Relaxed structures: YMn2C2

In YMn2C2, the spins of the Mn atoms were started parallel, alternating in sign from one plane of Mn to the next, or absent. Indices refer to the conventional cell of the ordered crystal (I4/mmm). The atoms, the lattice and the sizes of the moments relaxed in each state.

YMn2C2 (I4/mmm), spins ferromagnetic, relaxed in PBEsol (VASP):
{"group": "I4/mmm", "cell": {"a": 3.464, "c": 9.528}, "sites": [["C", "4e", 0, 0, 0.3393], ["Mn", "4d", 0, 0.5, 0.25], ["Y", "2a", 0, 0, 0]]}

YMn2C2 (I4/mmm), spins ferromagnetic, relaxed in r2SCAN (GPAW) (doubtful):
{"group": "I4/mmm", "cell": {"a": 3.394, "c": 10.224}, "sites": [["C", "4e", 0, 0, 0.352], ["Mn", "4d", 0, 0.5, 0.25], ["Y", "2a", 0, 0, 0]]}

YMn2C2 (I4/mmm), spins alternating (100) planes, relaxed in PBEsol (VASP):
{"group": "I4/mmm", "cell": {"a": 3.453, "c": 9.549}, "sites": [["C", "4e", 0, 0, 0.3399], ["Mn", "4d", 0, 0.5, 0.25], ["Y", "2a", 0, 0, 0]]}

YMn2C2 (started in I4/mmm), spins alternating (110) planes, relaxed in PBEsol (VASP):
{"group": "Fmmm", "cell": {"a": 4.835, "b": 4.843, "c": 9.664}, "sites": [["C", "8i", 0, 0, 0.3438], ["Mn", "8f", 0.25, 0.25, 0.25], ["Y", "4a", 0, 0, 0]]}

YMn2C2 (I4/mmm), no spin, relaxed in PBEsol (VASP):
{"group": "I4/mmm", "cell": {"a": 3.423, "c": 9.658}, "sites": [["C", "4e", 0, 0, 0.3436], ["Mn", "4d", 0, 0.5, 0.25], ["Y", "2a", 0, 0, 0]]}

YMn2C2 (I4/mmm), no spin, relaxed in r2SCAN (GPAW):
{"group": "I4/mmm", "cell": {"a": 3.39, "c": 9.996}, "sites": [["C", "4e", 0, 0, 0.3478], ["Mn", "4d", 0, 0.5, 0.25], ["Y", "2a", 0, 0, 0]]}
